Relaxed structures: CuCrAsI

Biaxial strain was applied to CuCrAsI in the (0001) plane. Positive strain is tensile. Indices refer to the conventional cell of the ordered crystal (R3m). The atoms and the rest of the lattice relaxed, so that the only stress is the imposed one.

CuCrAsI (R3m), +1% biaxial strain in the (0001) plane, spin-polarized, relaxed in PBE (VASP):
{"group": "R3m", "cell": {"a": 3.949, "c": 20.509}, "sites": [["As", "3a", 0, 0, 0.2662], ["Cr", "3a", 0, 0, 0.9852], ["Cu", "3a", 0, 0, 0.1536], ["I", "3a", 0, 0, 0.7513]]}

CuCrAsI (R3m), +2% biaxial strain in the (0001) plane, spin-polarized, relaxed in PBE (VASP):
{"group": "R3m", "cell": {"a": 3.988, "c": 20.288}, "sites": [["As", "3a", 0, 0, 0.2667], ["Cr", "3a", 0, 0, 0.985], ["Cu", "3a", 0, 0, 0.1527], ["I", "3a", 0, 0, 0.7519]]}

CuCrAsI (R3m), +3% biaxial strain in the (0001) plane, spin-polarized, relaxed in PBE (VASP):
{"group": "R3m", "cell": {"a": 4.027, "c": 20.064}, "sites": [["As", "3a", 0, 0, 0.2673], ["Cr", "3a", 0, 0, 0.9848], ["Cu", "3a", 0, 0, 0.1517], ["I", "3a", 0, 0, 0.7525]]}

CuCrAsI (R3m), +3% biaxial strain in the (0001) plane, other dimensions held, spin-polarized, relaxed in PBE (VASP):
{"group": "R3m", "cell": {"a": 4.027, "c": 20.733}, "sites": [["As", "3a", 0, 0, 0.2664], ["Cr", "3a", 0, 0, 0.983], ["Cu", "3a", 0, 0, 0.1539], ["I", "3a", 0, 0, 0.753]]}
